Computed properties of Hg6S3Se2Te (P-4m2)

Hg6S3Se2Te was derived from Zn6S3Se2Te (P-4m2; itself made from Zn2SSe by substitution) by replacing Zn by Hg.

Structure relaxed by r2SCAN in our DFT code. Relaxed separately: PBEsol (our DFT code).

Computing times, on virtual CPUs of a shared AMD EPYC server
Method | k-points | One run
r2SCAN (our DFT code) | 6×6×2 | 2.4 min on 1 CPU
PBEsol (our DFT code) | 6×6×2 | 75 s on 1 CPU
HSE06 (VASP) | 4×4×1 | not given
One run is the wall time to compute the 12-atom cell from scratch, at fixed geometry with those k-points, plus any analysis of its bands, orbitals and charges, which differs between methods.

The formation energy's elemental references include the S8 molecule. For the thermal conductivity, force constants were fitted to randomly displaced supercells, with k-meshes of their own, for the phonons' Boltzmann equation with three-phonon, four-phonon and isotope scattering. The crystal is perfect, ordered and at its 0 K volume, and conduction and scattering by electrons are left out. With PBEsol, half of about 90 measured crystals came within a fifth and nine in ten within a factor of 1.7, not counting the softest and most anharmonic, for which no value is given. Heat that tunnels between modes is added, by Wigner's formula. Where a gap was too narrow for Born charges, long-range dipole forces are left out, which in tests changed a value by up to about 10%. Where vibrations are sensitive to thermal motion, as here, PBEsol has typically come out a sixth too low. A random alloy can conduct several times less than an ordered one, and tens of times less if its masses differ widely.

The crystal is tetragonal (P-4m2). Its primitive cell in extended XYZ format, in Å:
12
Lattice="4.3399 0 0 0 4.3399 0 0 0 18.2711" pbc="T T T"
S 2.17 2.17 0
S 2.17 2.17 5.934
S 2.17 2.17 12.337
Hg 2.17 0 4.519
Hg 0 2.17 1.408
Hg 2.17 0 10.913
Hg 0 2.17 7.358
Hg 2.17 0 16.864
Hg 0 2.17 13.752
Se 0 0 2.966
Se 0 0 15.306
Te 0 0 9.136

Property | r2SCAN | PBEsol
Formation energy (eV/atom) | −0.216 | −0.178
Volume per atom (Å³) | 28.68 | 27.93
Mean lattice thermal conductivity at 300 K (W/(m K)) | n/a | 0.47
Bulk modulus (GPa) | n/a | 53

It has no band gap in r2SCAN.

At 0 K, r2SCAN finds no imaginary vibration at the zone centre, though the machine-learned potential PET-OMat-S finds a vibration that is very soft or unstable.